Relaxed structures: GeSc2Se2Te2

A uniaxial stress strained GeSc2Se2Te2 along [100]. Positive strain is tensile. Indices refer to the conventional cell of the ordered crystal (I-4m2). The atoms and the rest of the lattice relaxed, so that the only stress is the imposed one.

GeSc2Se2Te2 (I-4m2), +1% uniaxial strain along [100], relaxed in PBEsol (VASP):
{"group": "Imm2", "cell": {"a": 5.59, "b": 5.654, "c": 11.424}, "sites": [["Ge", "2a", 0, 0, 0.0008], ["Sc", "2a", 0, 0, 0.4998], ["Sc", "2b", 0, 0.5, 0.2498], ["Se", "2b", 0, 0.5, 0.011], ["Se", "2b", 0, 0.5, 0.4887], ["Te", "2a", 0, 0, 0.2533], ["Te", "2a", 0, 0, 0.7467]]}

GeSc2Se2Te2 (I-4m2), +2% uniaxial strain along [100], relaxed in PBEsol (VASP):
{"group": "Imm2", "cell": {"a": 5.582, "b": 5.71, "c": 11.416}, "sites": [["Ge", "2a", 0, 0, 0.0015], ["Sc", "2a", 0, 0, 0.4995], ["Sc", "2b", 0, 0.5, 0.2497], ["Se", "2b", 0, 0.5, 0.011], ["Se", "2b", 0, 0.5, 0.4884], ["Te", "2a", 0, 0, 0.2533], ["Te", "2a", 0, 0, 0.7467]]}

GeSc2Se2Te2 (I-4m2), +3% uniaxial strain along [100], relaxed in PBEsol (VASP):
{"group": "Imm2", "cell": {"a": 5.575, "b": 5.766, "c": 11.409}, "sites": [["Ge", "2a", 0, 0, 0.0021], ["Sc", "2a", 0, 0, 0.4993], ["Sc", "2b", 0, 0.5, 0.2496], ["Se", "2b", 0, 0.5, 0.011], ["Se", "2b", 0, 0.5, 0.4881], ["Te", "2a", 0, 0, 0.2533], ["Te", "2a", 0, 0, 0.7466]]}

GeSc2Se2Te2 (I-4m2), +3% uniaxial strain along [100], other dimensions held, relaxed in PBEsol (VASP):
{"group": "Imm2", "cell": {"a": 5.598, "b": 5.766, "c": 11.432}, "sites": [["Ge", "2a", 0, 0, 0.0019], ["Sc", "2a", 0, 0, 0.4993], ["Sc", "2b", 0, 0.5, 0.2497], ["Se", "2b", 0, 0.5, 0.0115], ["Se", "2b", 0, 0.5, 0.4877], ["Te", "2a", 0, 0, 0.2534], ["Te", "2a", 0, 0, 0.7465]]}
